Crystal record: MnNiN2 (I-42d)

The starting structure is a calculated one from the Alexandria database (agm002858192).

The geometry is from r2SCAN (our DFT code, 500 eV cutoff) under symmetry constraints. Single-point runs followed with the hybrid HSE06 (our DFT code). Values from PBEsol (our DFT code) and the machine-learned potential MACE-MPA-0 follow a separate relaxation.

Computing times, on virtual CPUs of a shared AMD EPYC server
Method | k-points | One run
r2SCAN (our DFT code) | 12×12×12 | 1.9 min on 1 CPU
r2SCAN (VASP) | 12×12×12 | not given
PBEsol (our DFT code) | 12×12×12 | 66 s on 1 CPU
MS-PBEl (VASP) | 12×12×12 | not given
r2SCAN+rVV10 (our DFT code) | 12×12×12 | 74 s on 1 CPU
HSEsol (our DFT code) | 11×11×11 | 68 s on 12 CPUs
HSE06 (our DFT code) | 11×11×11 | 87 s on 12 CPUs
MACE-MPA-0 | n/a | under 1 s on 1 CPU
One run is the wall time to compute the 8-atom cell from scratch, at fixed geometry with those k-points, plus any analysis of its bands, orbitals and charges, which differs between methods.

The properties listed below are for a state with no moment on Mn or Ni. The formation energy's elemental references include antiferromagnetic fcc Mn. HSE06 tends to make a metal's bands too wide and its moments too large, so a GGA is often nearer to measurement. The density of states is a broadened average over interpolated bands, and can be 20% or more from the value at the Fermi level itself.

Formation energy (eV/atom): r2SCAN gives −0.083, PBEsol gives −0.207, MACE-MPA-0 gives −0.088
Volume per atom (Å³): r2SCAN gives 9.63, PBEsol gives 9.50, MACE-MPA-0 gives 9.92
Bulk modulus (GPa): MACE-MPA-0 gives 132
Density of states at E_F (states/eV per atom): r2SCAN gives 0.72, HSE06 gives 0.62, PBEsol gives 0.71
Highest phonon at Γ (cm⁻¹): PBEsol gives 703, MACE-MPA-0 gives 378

It has no band gap in r2SCAN, and the states at the Fermi level are mainly Mn d and Ni d. It has none in HSEsol or HSE06 either. PBEsol+DMFT in the program w2dynamics has no result, as it moved more charge than its fixed density allows.

At 0 K, PBEsol finds it unstable, with imaginary vibration at the zone centre (down to 48i cm⁻¹).

Tetragonal, I-42d (No. 122), with a = 4.276 Å, c = 8.431 Å
N 8d (1/4, 0.226, 0.375)
Mn 4b (0, 0, 1/2)
Ni 4a (0, 0, 0)